Relaxed structures: RhF3

In RhF3, one F atom in 24 was replaced by O or Br. All runs used one cell of 32 atoms, in which the atoms and the lattice relaxed.

RhF3 (Fd-3m), relaxed in HSE06:
{"group": "Fd-3m", "origin": 2, "cell": {"a": 10.293}, "sites": [["F", "48f", 0.0728, 0.375, 0.875], ["Rh", "16d", 0, 0, 0.5]]}

RhF3 (Fd-3m), relaxed in PBEsol:
{"group": "Fd-3m", "origin": 2, "cell": {"a": 10.199}, "sites": [["F", "48f", 0.0782, 0.375, 0.875], ["Rh", "16d", 0, 0, 0.5]]}

O substituting for F in RhF3 (Fd-3m), 1 in 24, spin-polarized, relaxed in HSE06:
32
Lattice="5.1639 0.018 5.1293 5.1639 -0.018 -5.1293 0 10.2564 0.036" pbc="T T T"
F 5.151 5.12 -3.105
F 4.611 2.555 -2.556
F 2.575 0.518 -2.54
F 5.696 7.683 -2.538
F 7.748 9.687 -2.505
F 5.151 10.247 -1.971
Rh 3.864 1.278 -1.26
Rh 6.441 8.961 -1.234
F 2.569 2.57 -0.523
F 7.755 7.687 -0.528
F 5.159 2.026 0.019
F 8.323 5.13 -0.022
F 2.031 5.151 -0.007
F 5.165 8.198 0.061
F 7.195 10.233 0.061
F 3.159 10.255 0.076
F 7.733 2.558 0.541
F 2.591 7.698 0.582
Rh 6.449 1.276 1.302
Rh 9.028 3.85 1.278
Rh 1.277 6.424 1.288
Rh 3.896 8.914 1.395
F 5.171 10.241 2.113
F 5.7 2.573 2.574
F 7.739 4.61 2.558
F 2.584 5.697 2.559
O 4.644 7.701 2.592
F 5.171 5.161 3.07
Rh 6.449 3.87 3.845
Rh 3.896 6.488 3.788
F 5.159 3.12 5.128
F 5.165 7.204 5.122

O substituting for F in RhF3 (Fd-3m), 1 in 24, spin-polarized, relaxed in PBEsol:
32
Lattice="5.1188 0.0114 5.0912 5.1188 -0.0114 -5.0912 0 10.181 0.0227" pbc="T T T"
Rh 6.381 6.361 -3.819
F 5.104 5.085 -3.033
F 2.55 0.469 -2.521
F 4.627 2.54 -2.54
F 5.589 7.63 -2.529
F 7.687 9.667 -2.487
F 5.104 10.175 -2.024
Rh 3.831 1.274 -1.256
Rh 6.381 8.899 -1.238
F 2.551 2.555 -0.471
F 7.689 7.641 -0.49
F 3.099 0.001 0.039
F 5.117 2.064 0.012
F 2.064 5.112 -0.012
F 8.218 5.09 -0.027
F 10.225 7.186 0.01
F 5.106 8.086 0.024
F 7.182 10.16 0.046
F 7.67 2.536 0.483
F 2.57 7.631 0.524
Rh 6.393 1.267 1.289
Rh 8.95 3.817 1.268
Rh 3.866 8.838 1.382
F 5.117 0.005 2.111
F 7.669 4.621 2.533
F 2.569 5.605 2.521
F 5.598 2.551 2.551
O 4.641 7.641 2.563
F 5.117 5.097 2.991
Rh 3.866 6.445 3.743
Rh 6.393 3.835 3.813
F 5.117 3.038 5.091

O substituting for F in RhF3 (Fd-3m), 1 in 24, spin-polarized, relaxed in r2SCAN:
32
Lattice="5.1524 0.0139 5.1224 5.1524 -0.0139 -5.1224 0 10.2426 0.0278" pbc="T T T"
F 5.139 5.114 -3.07
F 4.635 2.554 -2.554
F 2.567 0.488 -2.535
F 5.647 7.675 -2.54
F 7.735 9.705 -2.501
F 5.139 -0.006 -2.039
Rh 3.856 1.279 -1.261
Rh 6.424 8.951 -1.24
F 2.566 2.57 -0.491
F 7.738 7.681 -0.507
F 3.135 -0.001 0.042
F 5.15 2.058 0.014
F 2.058 5.145 -0.012
F 8.287 5.122 -0.028
F 5.144 8.155 0.04
F 7.211 10.219 0.053
F 7.718 2.552 0.505
F 2.585 7.683 0.548
Rh 6.435 1.274 1.299
Rh 9.008 3.842 1.275
Rh 1.271 6.413 1.281
Rh 3.891 8.893 1.395
F 5.153 10.238 2.134
F 7.719 4.633 2.549
F 2.583 5.659 2.543
F 5.653 2.568 2.568
O 4.661 7.689 2.582
F 5.153 5.139 3.03
Rh 6.435 3.861 3.838
Rh 3.891 6.485 3.769
F 5.15 3.078 5.122
F 5.144 7.223 5.124

Br substituting for F in RhF3 (Fd-3m), 1 in 24, relaxed in HSE06:
32
Lattice="5.0952 -0.0872 5.2443 5.0952 0.0872 -5.2443 0 10.4829 -0.1744" pbc="T T T"
F 5.096 3.246 -5.248
F 5.024 7.305 -5.182
Rh 6.379 6.571 -3.975
Rh 3.813 3.994 -3.944
F 5.102 5.292 -3.19
F 5.633 7.906 -2.753
F 4.553 2.664 -2.666
F 7.667 5.821 -2.685
F 2.521 4.688 -2.623
F 5.102 0.037 -2.141
Rh 6.379 9.241 -1.531
Rh 3.813 1.335 -1.387
Rh 1.266 3.898 -1.315
Rh 8.896 6.516 -1.31
F 7.632 7.929 -0.71
F 2.567 2.622 -0.599
F 5.024 8.506 -0.324
F 3.018 0.025 -0.138
F 7.108 0.078 -0.086
F 5.096 2.083 -0.084
F 2.013 5.163 -0.001
F 8.113 5.217 0.051
F 2.537 7.795 0.448
F 7.662 2.619 0.512
Rh 3.801 9.208 1.049
Rh 6.361 1.343 1.228
F 5.002 0.12 1.914
F 2.572 9.903 2.423
F 7.616 0.553 2.536
Br 5.056 7.819 2.491
F 5.623 2.577 2.579
F 5.002 5.035 3.243

Br substituting for F in RhF3 (Fd-3m), 1 in 24, relaxed in PBEsol:
32
Lattice="5.0467 -0.0888 5.202 5.0467 0.0888 -5.202 0 10.3948 -0.1776" pbc="T T T"
F 5.063 3.168 -5.199
F 4.96 7.301 -5.128
Rh 3.786 3.96 -3.911
Rh 6.317 6.519 -3.943
F 5.055 5.248 -3.109
F 7.582 5.717 -2.654
F 5.521 7.84 -2.734
F 4.577 2.643 -2.645
F 2.5 4.703 -2.603
F 5.055 0.038 -2.182
Rh 6.317 9.162 -1.526
Rh 3.786 1.327 -1.38
Rh 1.264 3.867 -1.303
Rh 8.811 6.461 -1.301
F 7.544 7.854 -0.652
F 2.558 2.605 -0.542
F 4.96 8.38 -0.341
F 2.947 0.024 -0.149
F 7.1 0.075 -0.09
F 5.063 2.118 -0.091
F 2.053 5.122 0.001
F 7.994 5.173 0.06
F 2.498 7.738 0.385
F 7.605 2.592 0.453
Rh 3.764 9.131 1.035
Rh 6.311 1.33 1.214
F 4.941 0.138 1.947
F 2.536 9.875 2.388
F 7.547 0.495 2.514
Br 5.005 7.752 2.468
F 5.531 2.554 2.557
F 4.941 4.97 3.166

Br substituting for F in RhF3 (Fd-3m), 1 in 24, relaxed in r2SCAN:
32
Lattice="5.0788 -0.0879 5.2371 5.0788 0.0879 -5.2371 0 10.4668 -0.1759" pbc="T T T"
F 5.1 3.208 -5.229
F 4.986 7.324 -5.155
Rh 6.357 6.563 -3.967
Rh 3.808 3.987 -3.939
F 5.086 5.285 -3.148
F 5.578 7.894 -2.75
F 4.579 2.661 -2.663
F 7.64 5.777 -2.68
F 2.509 4.715 -2.628
F 5.086 0.036 -2.177
Rh 6.357 9.226 -1.534
Rh 3.808 1.334 -1.386
Rh 1.271 3.892 -1.311
Rh 8.867 6.504 -1.308
F 7.593 7.908 -0.675
F 2.58 2.629 -0.564
F 4.986 8.464 -0.346
F 2.981 0.027 -0.14
F 7.121 0.072 -0.086
F 5.1 2.113 -0.096
F 2.043 5.161 -0.002
F 8.059 5.206 0.052
F 2.514 7.793 0.412
F 7.659 2.605 0.476
Rh 3.788 9.197 1.044
Rh 6.35 1.341 1.223
F 4.968 0.144 1.934
F 2.561 9.923 2.416
F 7.588 0.519 2.54
Br 5.047 7.806 2.487
F 5.585 2.573 2.575
F 4.968 5.002 3.215
